Relaxed structures: CdGeP2

In CdGeP2, every Cd atom was replaced by Mg or Zn. Each began in the structure of CdGeP2, and the atoms and the lattice relaxed within its symmetry.

CdGeP2 (I-42d), relaxed in PBE (CP2K):
{"group": "I-42d", "cell": {"a": 5.829, "c": 11.009}, "sites": [["Cd", "4a", 0, 0, 0], ["Ge", "4b", 0, 0, 0.5], ["P", "8d", 0.2183, 0.25, 0.625]]}

ZnGeP2 (I-42d), relaxed in PBE (CP2K):
{"group": "I-42d", "cell": {"a": 5.518, "c": 10.881}, "sites": [["Ge", "4b", 0, 0, 0.5], ["P", "8d", 0.2466, 0.25, 0.625], ["Zn", "4a", 0, 0, 0]]}

ZnGeP2 (I-42d), held on the lattice of CdGeP2, relaxed in PBEsol (VASP):
{"group": "I-42d", "cell": {"a": 5.718, "c": 10.845}, "sites": [["Ge", "4b", 0, 0, 0.5], ["P", "8d", 0.2435, 0.25, 0.625], ["Zn", "4a", 0, 0, 0]]}

ZnGeP2 (I-42d), held on the lattice of CdGeP2, relaxed in PBE (CP2K):
{"group": "I-42d", "cell": {"a": 5.829, "c": 11.009}, "sites": [["Ge", "4b", 0, 0, 0.5], ["P", "8d", 0.2421, 0.25, 0.625], ["Zn", "4a", 0, 0, 0]]}
